Crystal record: MoSn3Se8 (P3m1)

This crystal was modelled from MoSn3S8 (P3m1; itself made from SnS2 by substitution) by replacing S by Se.

We optimised the atoms and lattice with plane-wave rev-vdW-DF2 in VASP, keeping the symmetry. We then ran the hybrid HSE06 (VASP) and mTASK (VASP) on the result. For comparison we relaxed it with r2SCAN+rVV10 (VASP).

Computing times, on virtual CPUs of a shared Intel Xeon server
Method | k-points | One run
rev-vdW-DF2 (VASP) | 10×10×2 | not given
mTASK (VASP) | 10×10×2 | not given
r2SCAN+rVV10 (VASP) | 10×10×2 | not given
HSE12 (VASP) | 6×6×1 | not given
HSE06 (VASP) | 10×10×2 | not given
PBEsol+DMFT (w2dynamics) | 10×10×2 | 11 min on 8 CPUs
One run is the wall time to compute the 12-atom cell from scratch, at fixed geometry with those k-points, plus any analysis of its bands, orbitals and charges, which differs between methods. HSE06 (VASP) takes its exact exchange from every second k-point along each axis. DMFT's k-points and times are for primitive cells, which can have fewer atoms, and one run covers its bands and all the iterations of its loop.

A machine-learned potential finds that this structure, once disturbed, distorts and gains at least 42 meV per atom. In a related crystal, the density of states within 0.4 eV of E_F still moved on a denser k-mesh. HSE06 tends to make a metal's bands too wide and its moments too large, so a GGA is often nearer to measurement. mTASK is a more strongly nonlocal form of the meta-GGA TASK, made for the gaps of low-dimensional materials. The density of states is a broadened average over interpolated bands, and can be 20% or more from the value at the Fermi level itself.

The crystal is trigonal (P3m1). Its primitive cell in POSCAR format:
MoSn3Se8
1.0
3.748 0 0
-1.874 3.2459 0
0 0 24.5258
Se Mo Sn
8 1 3
Direct
0 0 0.3741
0.6667 0.3333 0.1249
0.3333 0.6667 0.0039
0.3333 0.6667 0.2404
0 0 0.8833
0.6667 0.3333 0.6286
0.3333 0.6667 0.4948
0.3333 0.6667 0.7496
0 0 0.0645
0.6667 0.3333 0.3075
0.6667 0.3333 0.8165
0 0 0.5619

Method | Formation energy (eV/atom) | Volume per atom (Å³) | Density of states within 0.4 eV of E_F (states/eV per atom)
rev-vdW-DF2 | −0.293 | 24.86 | 0.35
HSE06 | n/a | n/a | 0.14
mTASK | n/a | n/a | 0.21
r2SCAN+rVV10 | −0.384 | 25.04 | 0.26

It has no band gap in rev-vdW-DF2, and the states at the Fermi level are mainly Mo d and Se p. It has none in HSE06 either. Dynamical mean-field theory (PBEsol+DMFT in w2dynamics; U = 3.2 eV and J = 0.53 eV on Mo d; a static U of 3 eV on Se p) describes the paramagnet at 600 K. Such results depend on U and J, and some true Mott insulators stay metals. The paramagnet is a metal whose quasiparticles are damped, so its mass enhancement is rough. It has a mass enhancement of 1.9 and unscreened d moments of up to 1.0 μB.